Computed properties of In2Al5GaTe2Se2S4 (Cm)

In2Al5GaTe2Se2S4 was derived from InGa3Te2S2 (P3m1; itself made from GaTe by substitution) by replacing 83.3% of the Ga by Al in an ordered pattern, then replacing 50% of the Te by Se in an ordered pattern.

How was it computed?
HSE06+D3: hybrid DFT (VASP), gave the structure
r2SCAN+D3(BJ): meta-GGA DFT (our DFT code), relaxed for itself

Computing times, on virtual CPUs of a shared AMD EPYC server
Method | k-points | One run
HSE06+D3 (VASP) | 3×2×3 | not given
r2SCAN+D3(BJ) (our DFT code) | 7×4×7 | 2.4 min on 4 CPUs
r2SCAN+D4 (VASP) | 7×4×7 | not given
TM (VASP) | 7×4×7 | not given
B3LYP (VASP) | 4×2×4 | not given
One run is the wall time to compute the 16-atom cell from scratch, at fixed geometry with those k-points, plus any analysis of its bands, orbitals and charges, which differs between methods. Semilocal runs correct the energies, forces and stresses of HSE06+D3 (VASP) for a coarse k-mesh, and a single run's time leaves them out.

Spin-orbit coupling is left out of the properties listed below, though the crystal holds Te. The formation energy's elemental references include the S8 molecule. HSE06+D3 (VASP): In tests on layered crystals, this functional mostly had a layer's own lattice within 1%, but put the layers 2 to 3% too far apart. The HSE06+D3 k-mesh is coarse, which can put its gap about 0.1 eV off.

Where are the atoms?
The crystal is monoclinic (Cm). Its primitive cell in extended XYZ format, in Å:
16
Lattice="0 -3.7954 0 -6.5393 0 -0.0827 3.0833 -1.8977 -16.7805" pbc="T T T"
S -5.413 -1.898 -1.779
S -2.154 -3.795 -1.749
S 1.963 -3.795 -15.189
S -1.303 -1.898 -15.199
Al 0.876 -1.898 -14.273
Al -2.416 -3.795 -14.308
Al -4.334 -3.795 -5.228
Al -0.969 -1.898 -5.272
Al -4.314 -3.795 -2.663
Ga -1.061 -1.898 -2.765
In 0.85 -1.898 -11.614
In -2.452 -3.795 -11.652
Te -4.653 -3.795 -9.986
Te -2.102 -3.795 -6.636
Se -1.36 -1.898 -10.284
Se -5.347 -1.898 -6.391

What is known of its stability?
At 0 K, the machine-learned potential PET-OMAD-S+D3(BJ) finds no imaginary vibration in a supercell of 64 atoms.

What does the calculation predict?
Method | Band gap (eV) | Formation energy (eV/atom) | Volume per atom (Å³)
HSE06+D3 | 1.00 | n/a | 26.09
r2SCAN+D3(BJ) | 0.56 | −0.721 | 25.68

In HSE06+D3 the gap is direct in this ordered cell. The hybrid B3LYP in the program VASP disagrees on the band gap, giving 1.51 eV. Local-orbital LDA in the program CP2K disagrees on the band gap, giving 0.24 eV.